Relaxed structures: CaLa4Zn5

Films of CaLa4Zn5 were cut with (110) or (101) faces. Each has the bulk's composition, and bare surfaces. Indices refer to the conventional cell of the ordered crystal (P4/mmm). On the cubic axes of the simpler crystal in which Ca and La aren't told apart, (110) is of the type {110} and (101) is of the type {510}. The in-plane lattice was held at the bulk's, and all atoms relaxed.

CaLa4Zn5 (P4/mmm), relaxed in PBEsol:
{"group": "P4/mmm", "cell": {"a": 3.689, "c": 18.325}, "sites": [["Ca", "1a", 0, 0, 0], ["La", "2g", 0, 0, 0.1988], ["La", "2g", 0, 0, 0.3984], ["Zn", "1d", 0.5, 0.5, 0.5], ["Zn", "2h", 0.5, 0.5, 0.0989], ["Zn", "2h", 0.5, 0.5, 0.2995]]}

CaLa4Zn5 (P4/mmm), relaxed in r2SCAN+rVV10:
{"group": "P4/mmm", "cell": {"a": 3.725, "c": 18.511}, "sites": [["Ca", "1a", 0, 0, 0], ["La", "2g", 0, 0, 0.1979], ["La", "2g", 0, 0, 0.3982], ["Zn", "1d", 0.5, 0.5, 0.5], ["Zn", "2h", 0.5, 0.5, 0.0979], ["Zn", "2h", 0.5, 0.5, 0.2992]]}

The (110) surface of CaLa4Zn5 (P4/mmm), 10.4 Å film, relaxed in r2SCAN:
40
Lattice="18.6334 0 0 0 5.2979 0 0 0 20.8246" pbc="T T F"
Ca 0 2.649 6.44
La 3.761 2.649 6.406
La 7.47 2.649 6.373
La 11.163 2.649 6.373
La 14.872 2.649 6.406
Zn 1.937 0 6.726
Zn 5.583 0 6.704
Zn 9.317 0 6.684
Zn 13.05 0 6.704
Zn 16.697 0 6.726
Zn 5.643 2.649 8.848
Zn 12.991 2.649 8.848
Zn 1.901 2.649 8.853
Zn 9.317 2.649 8.854
Zn 16.732 2.649 8.853
Ca 0 0 9.187
La 3.718 0 9.298
La 7.452 0 9.289
La 11.181 0 9.289
La 14.916 0 9.298
La 3.718 2.649 11.526
La 7.452 2.649 11.536
La 11.181 2.649 11.536
La 14.916 2.649 11.526
Ca 0 2.649 11.637
Zn 1.901 0 11.971
Zn 5.643 0 11.976
Zn 9.317 0 11.97
Zn 12.991 0 11.976
Zn 16.732 0 11.971
Zn 1.937 2.649 14.098
Zn 5.583 2.649 14.12
Zn 9.317 2.649 14.14
Zn 13.05 2.649 14.12
Zn 16.697 2.649 14.098
Ca 0 0 14.385
La 3.761 0 14.419
La 14.872 0 14.419
La 7.47 0 14.452
La 11.163 0 14.452

The (110) surface of CaLa4Zn5 (P4/mmm), 10.4 Å film, relaxed in PBEsol:
40
Lattice="18.3256 0 0 0 5.2163 0 0 0 20.8246" pbc="T T F"
La 3.722 2.608 6.449
La 7.355 2.608 6.393
La 10.971 2.608 6.393
La 14.604 2.608 6.449
Ca 0 2.608 6.454
Zn 1.94 0 6.799
Zn 5.506 0 6.778
Zn 9.163 0 6.759
Zn 12.82 0 6.778
Zn 16.386 0 6.799
Zn 5.568 2.608 8.848
Zn 12.758 2.608 8.848
Zn 1.874 2.608 8.857
Zn 9.163 2.608 8.85
Zn 16.452 2.608 8.857
Ca 0 0 9.199
La 3.674 0 9.347
La 7.337 0 9.317
La 10.989 0 9.317
La 14.651 0 9.347
La 3.674 2.608 11.478
La 7.337 2.608 11.507
La 10.989 2.608 11.507
La 14.651 2.608 11.478
Ca 0 2.608 11.625
Zn 1.874 0 11.968
Zn 5.568 0 11.977
Zn 9.163 0 11.974
Zn 12.758 0 11.977
Zn 16.452 0 11.968
Zn 1.94 2.608 14.026
Zn 5.506 2.608 14.046
Zn 12.82 2.608 14.046
Zn 16.386 2.608 14.026
Zn 9.163 2.608 14.066
Ca 0 0 14.37
La 3.722 0 14.376
La 7.355 0 14.431
La 10.971 0 14.431
La 14.604 0 14.376

The (110) surface of CaLa4Zn5 (P4/mmm), 10.4 Å film, relaxed in r2SCAN+rVV10:
40
Lattice="18.5142 0 0 0 5.2675 0 0 0 20.8246" pbc="T T F"
Ca 0 2.634 6.422
La 3.74 2.634 6.404
La 7.423 2.634 6.361
La 11.091 2.634 6.361
La 14.774 2.634 6.404
Zn 5.55 0 6.738
Zn 9.257 0 6.717
Zn 12.964 0 6.738
Zn 1.934 0 6.757
Zn 16.58 0 6.757
Zn 1.881 2.634 8.842
Zn 5.614 2.634 8.831
Zn 9.257 2.634 8.835
Zn 12.9 2.634 8.831
Zn 16.633 2.634 8.842
Ca 0 0 9.196
La 3.698 0 9.329
La 7.407 0 9.311
La 11.107 0 9.311
La 14.816 0 9.329
La 3.698 2.634 11.495
La 7.407 2.634 11.514
La 11.107 2.634 11.514
La 14.816 2.634 11.495
Ca 0 2.634 11.629
Zn 1.881 0 11.982
Zn 5.614 0 11.994
Zn 9.257 0 11.989
Zn 12.9 0 11.994
Zn 16.633 0 11.982
Zn 1.934 2.634 14.067
Zn 5.55 2.634 14.087
Zn 9.257 2.634 14.108
Zn 12.964 2.634 14.087
Zn 16.58 2.634 14.067
Ca 0 0 14.402
La 3.74 0 14.42
La 14.774 0 14.42
La 7.423 0 14.463
La 11.091 0 14.463

The (101) surface of CaLa4Zn5 (P4/mmm), 10.8 Å film, relaxed in r2SCAN:
30
Lattice="19.0063 0 0 0 3.7462 0 0 0 23.1328" pbc="T T F"
La 10.759 0 6.59
Zn 1.834 1.873 6.657
Zn 4.554 1.873 7.193
La 14.57 0 7.336
Ca 18.356 0 7.898
Zn 8.854 1.873 8.1
Zn 12.308 1.873 8.463
La 2.806 0 8.857
Zn 16.174 1.873 9.243
La 6.533 0 9.267
La 10.24 0 10.195
Zn 0.638 1.873 10.197
La 13.904 0 10.662
Zn 4.374 1.873 10.898
Ca 17.526 0 11.566
Zn 8.023 1.873 11.566
Zn 11.672 1.873 12.235
La 2.142 0 12.471
La 5.806 0 12.938
Zn 15.408 1.873 12.935
La 9.513 0 13.866
Zn 18.878 1.873 13.89
La 13.24 0 14.276
Zn 3.738 1.873 14.67
Zn 7.192 1.873 15.033
Ca 16.696 0 15.235
La 1.476 0 15.797
Zn 11.492 1.873 15.94
La 5.287 0 16.543
Zn 14.212 1.873 16.476

The (101) surface of CaLa4Zn5 (P4/mmm), 10.8 Å film, relaxed in PBEsol:
30
Lattice="18.6932 0 0 0 3.6885 0 0 0 23.1328" pbc="T T F"
La 10.628 0 6.653
Zn 1.862 1.844 6.731
Zn 4.597 1.844 7.302
La 14.355 0 7.364
Ca 18.081 0 7.925
Zn 8.616 1.844 8.051
Zn 12.156 1.844 8.534
La 2.798 0 8.941
Zn 15.919 1.844 9.294
La 6.411 0 9.357
La 10.036 0 10.12
Zn 0.626 1.844 10.209
La 13.682 0 10.691
Zn 4.331 1.844 10.978
Ca 17.237 0 11.566
Zn 7.891 1.844 11.566
Zn 11.451 1.844 12.155
La 2.1 0 12.442
Zn 15.155 1.844 12.924
La 5.746 0 13.013
La 9.371 0 13.776
Zn 18.556 1.844 13.839
La 12.984 0 14.192
Zn 3.625 1.844 14.599
Zn 7.166 1.844 15.082
Ca 16.394 0 15.208
La 1.426 0 15.769
Zn 11.185 1.844 15.831
Zn 13.92 1.844 16.402
La 5.154 0 16.48

The (101) surface of CaLa4Zn5 (P4/mmm), 10.8 Å film, relaxed in r2SCAN+rVV10:
30
Lattice="18.8851 0 0 0 3.7247 0 0 0 23.1328" pbc="T T F"
La 10.69 0 6.598
Zn 1.841 1.862 6.666
Zn 4.547 1.862 7.21
La 14.481 0 7.36
Ca 18.247 0 7.899
Zn 8.786 1.862 8.107
Zn 12.223 1.862 8.484
La 2.792 0 8.877
La 6.487 0 9.287
Zn 16.09 1.862 9.267
La 10.169 0 10.196
Zn 0.626 1.862 10.201
La 13.818 0 10.662
Zn 4.344 1.862 10.911
Ca 17.414 0 11.566
Zn 7.972 1.862 11.566
Zn 11.6 1.862 12.222
La 2.125 0 12.471
La 5.775 0 12.937
Zn 15.318 1.862 12.931
La 9.457 0 13.846
Zn 18.739 1.862 13.865
La 13.152 0 14.256
Zn 3.721 1.862 14.649
Zn 7.157 1.862 15.026
Ca 16.581 0 15.234
La 1.463 0 15.773
Zn 11.397 1.862 15.923
La 5.254 0 16.535
Zn 14.103 1.862 16.467
